Relaxed structures: Y2V2O7

In Y2V2O7, one V atom in 8 was replaced by Li, Ni or Zn. All runs used one cell of 44 atoms, in which the atoms and the lattice relaxed.

Y2V2O7 (Fd-3m), spin-polarized, relaxed in r2SCAN+D3(BJ):
{"group": "Fd-3m", "origin": 2, "cell": {"a": 9.97}, "sites": [["O", "8b", 0.125, 0.125, 0.625], ["O", "48f", 0.0797, 0.375, 0.375], ["V", "16c", 0, 0, 0], ["Y", "16d", 0, 0, 0.5]]}

Li substituting for V in Y2V2O7 (Fd-3m), 1 in 8, spin-polarized, relaxed in r2SCAN:
44
Lattice="4.9676 -0.0395 4.9639 5.0569 0.0038 -5.0531 -0.0357 9.9782 -0.0432" pbc="T T T"
V 3.729 8.86 -3.662
O 4.952 9.903 -2.979
O 7.502 4.444 -2.594
O 4.531 7.429 -2.639
O 5.443 2.554 -2.532
O 2.527 5.429 -2.542
O 5.052 4.994 -2.038
V 6.295 3.671 -1.555
Y 3.769 1.238 -1.3
V 3.751 6.227 -1.322
Y 6.331 8.744 -1.326
V 1.207 8.784 -1.089
O 7.395 2.491 -0.601
O 2.45 7.461 -0.606
O 9.886 2.117 -0.208
O 5.022 2.964 -0.088
O 7.009 4.983 -0.091
O 9.994 4.964 -0.112
O 4.975 7.026 -0.102
O 0 8.01 -0.05
O 2.059 9.901 -0.113
O 4.976 9.949 -0.097
O 7.996 0.016 0.033
O 2.971 5.026 -0.005
O 2.55 2.552 0.334
O 7.524 7.471 0.359
V 3.773 3.595 1.018
Y 8.654 3.711 1.064
Li 1.24 1.236 1.226
Y 6.253 1.219 1.181
Y 1.223 6.226 1.205
V 6.235 6.208 1.16
Y 3.816 8.705 1.256
O 4.946 4.945 1.961
O 4.509 2.421 2.33
O 7.494 2.466 2.417
O 5.461 7.433 2.411
O 2.476 7.452 2.432
O 7.448 9.451 2.408
O 2.62 0.32 2.571
O 5.074 9.924 2.921
Y 6.139 3.672 3.646
V 3.724 1.217 3.708
Y 3.706 6.206 3.686

Li substituting for V in Y2V2O7 (Fd-3m), 1 in 8, spin-polarized, relaxed in PBEsol:
44
Lattice="4.9617 -0.0381 4.9567 4.9968 0.0099 -4.9916 -0.0284 9.9329 -0.048" pbc="T T T"
V 3.774 8.826 -3.648
O 4.939 9.889 -2.932
O 4.5 7.434 -2.56
O 5.338 2.552 -2.496
O 4.99 5.002 -2.008
V 6.208 3.639 -1.475
Y 3.738 1.236 -1.272
V 3.724 6.203 -1.296
Y 6.305 8.704 -1.273
V 1.239 8.766 -1.117
O 2.458 7.403 -0.584
O 7.368 2.453 -0.546
O 6.942 4.95 -0.056
O 9.927 4.95 -0.06
O 2.11 9.853 -0.096
O 4.963 9.908 -0.078
O 4.986 2.966 -0.042
O 2.948 4.971 -0.032
O 4.948 6.933 -0.043
O -0.009 7.951 -0.034
O 7.983 0.008 0.055
O 2.509 2.516 0.34
O 7.45 7.427 0.402
V 3.674 3.579 1.056
Y 8.62 3.673 1.092
Li 1.24 1.231 1.224
Y 6.219 1.217 1.206
Y 1.226 6.198 1.2
V 6.205 6.184 1.182
Y 3.79 8.694 1.272
O 4.96 4.94 1.963
O 4.455 2.426 2.357
O 7.446 2.459 2.442
O 2.46 4.444 2.434
O 7.462 5.434 2.408
O 2.483 7.417 2.424
O 5.467 7.418 2.421
O 7.423 9.401 2.406
O 2.596 0.322 2.572
O 5.07 -0.019 2.959
Y 6.105 3.663 3.638
V 3.721 1.212 3.702
Y 3.706 6.179 3.678
O 4.846 2.102 4.832

Ni substituting for V in Y2V2O7 (Fd-3m), 1 in 8, spin-polarized, relaxed in r2SCAN:
{"group": "P2/m", "cell": {"a": 7.036, "b": 7.095, "c": 9.985, "beta": 90.95}, "sites": [["Ni", "1a", 0, 0, 0], ["O", "2m", 0.2497, 0, 0.3252], ["O", "2m", 0.2524, 0, 0.625], ["O", "2m", 0.2614, 0, 0.917], ["O", "2n", 0.2477, 0.5, 0.5793], ["O", "2n", 0.248, 0.5, 0.8749], ["O", "2n", 0.2482, 0.5, 0.178], ["O", "4o", 0.0458, 0.2105, 0.1285], ["O", "4o", 0.0494, 0.2964, 0.3771], ["O", "4o", 0.4478, 0.2095, 0.1247], ["O", "4o", 0.4509, 0.2983, 0.3754], ["V", "1d", 0.5, 0, 0], ["V", "1f", 0, 0.5, 0.5], ["V", "1h", 0.5, 0.5, 0.5], ["V", "4o", 0.2408, 0.2465, 0.2419], ["Y", "1b", 0, 0.5, 0], ["Y", "1c", 0, 0, 0.5], ["Y", "1e", 0.5, 0.5, 0], ["Y", "1g", 0.5, 0, 0.5], ["Y", "4o", 0.258, 0.2504, 0.7487]]}

Ni substituting for V in Y2V2O7 (Fd-3m), 1 in 8, spin-polarized, relaxed in PBEsol:
{"group": "P2/m", "cell": {"a": 7.008, "b": 7.036, "c": 9.93, "beta": 90.77}, "sites": [["Ni", "1a", 0, 0, 0], ["O", "2m", 0.2495, 0, 0.3283], ["O", "2m", 0.2523, 0, 0.6248], ["O", "2m", 0.2588, 0, 0.9181], ["O", "2n", 0.2483, 0.5, 0.1749], ["O", "2n", 0.2488, 0.5, 0.8744], ["O", "2n", 0.25, 0.5, 0.5757], ["O", "4o", 0.0424, 0.208, 0.127], ["O", "4o", 0.047, 0.2976, 0.3757], ["O", "4o", 0.4495, 0.2072, 0.1246], ["O", "4o", 0.4499, 0.3, 0.3751], ["V", "1d", 0.5, 0, 0], ["V", "1f", 0, 0.5, 0.5], ["V", "1h", 0.5, 0.5, 0.5], ["V", "4o", 0.2399, 0.245, 0.2416], ["Y", "1b", 0, 0.5, 0], ["Y", "1c", 0, 0, 0.5], ["Y", "1e", 0.5, 0.5, 0], ["Y", "1g", 0.5, 0, 0.5], ["Y", "4o", 0.257, 0.2499, 0.7494]]}

Zn substituting for V in Y2V2O7 (Fd-3m), 1 in 8, spin-polarized, relaxed in r2SCAN:
{"group": "P2/m", "cell": {"a": 7.044, "b": 7.11, "c": 10.002, "beta": 90.98}, "sites": [["O", "2m", 0.249, 0, 0.3246], ["O", "2m", 0.252, 0, 0.6248], ["O", "2m", 0.2649, 0, 0.914], ["O", "2n", 0.2476, 0.5, 0.579], ["O", "2n", 0.2487, 0.5, 0.8747], ["O", "2n", 0.2531, 0.5, 0.1783], ["O", "4o", 0.0437, 0.2166, 0.1315], ["O", "4o", 0.0519, 0.2987, 0.3788], ["O", "4o", 0.4458, 0.2093, 0.1242], ["O", "4o", 0.4513, 0.298, 0.3756], ["V", "1d", 0.5, 0, 0], ["V", "1f", 0, 0.5, 0.5], ["V", "1h", 0.5, 0.5, 0.5], ["V", "4o", 0.2411, 0.2477, 0.2425], ["Y", "1b", 0, 0.5, 0], ["Y", "1c", 0, 0, 0.5], ["Y", "1e", 0.5, 0.5, 0], ["Y", "1g", 0.5, 0, 0.5], ["Y", "4o", 0.2597, 0.2504, 0.749], ["Zn", "1a", 0, 0, 0]]}

Zn substituting for V in Y2V2O7 (Fd-3m), 1 in 8, spin-polarized, relaxed in PBEsol:
{"group": "P2/m", "cell": {"a": 7.02, "b": 7.057, "c": 9.957, "beta": 90.9}, "sites": [["O", "2m", 0.2496, 0, 0.3268], ["O", "2m", 0.2527, 0, 0.6245], ["O", "2m", 0.2649, 0, 0.9137], ["O", "2n", 0.2499, 0.5, 0.8747], ["O", "2n", 0.2503, 0.5, 0.5778], ["O", "2n", 0.2543, 0.5, 0.1772], ["O", "4o", 0.0398, 0.2176, 0.1313], ["O", "4o", 0.0486, 0.2981, 0.3779], ["O", "4o", 0.4457, 0.207, 0.1238], ["O", "4o", 0.4481, 0.3005, 0.376], ["V", "1d", 0.5, 0, 0], ["V", "1f", 0, 0.5, 0.5], ["V", "1h", 0.5, 0.5, 0.5], ["V", "4o", 0.2408, 0.2467, 0.2422], ["Y", "1b", 0, 0.5, 0], ["Y", "1c", 0, 0, 0.5], ["Y", "1e", 0.5, 0.5, 0], ["Y", "1g", 0.5, 0, 0.5], ["Y", "4o", 0.2567, 0.2506, 0.749], ["Zn", "1a", 0, 0, 0]]}

Zn substituting for V in Y2V2O7 (Fd-3m), 1 in 8, spin-polarized, relaxed in r2SCAN+D3(BJ):
{"group": "P2/m", "cell": {"a": 7.024, "b": 7.091, "c": 9.975, "beta": 90.99}, "sites": [["O", "2m", 0.2489, 0, 0.325], ["O", "2m", 0.2521, 0, 0.6248], ["O", "2m", 0.2645, 0, 0.9141], ["O", "2n", 0.248, 0.5, 0.5792], ["O", "2n", 0.2488, 0.5, 0.8746], ["O", "2n", 0.2534, 0.5, 0.1775], ["O", "4o", 0.0431, 0.2166, 0.1314], ["O", "4o", 0.0513, 0.2985, 0.3787], ["O", "4o", 0.4459, 0.2089, 0.1241], ["O", "4o", 0.4508, 0.2981, 0.3756], ["V", "1d", 0.5, 0, 0], ["V", "1f", 0, 0.5, 0.5], ["V", "1h", 0.5, 0.5, 0.5], ["V", "4o", 0.2412, 0.2475, 0.2425], ["Y", "1b", 0, 0.5, 0], ["Y", "1c", 0, 0, 0.5], ["Y", "1e", 0.5, 0.5, 0], ["Y", "1g", 0.5, 0, 0.5], ["Y", "4o", 0.2589, 0.2503, 0.7491], ["Zn", "1a", 0, 0, 0]]}
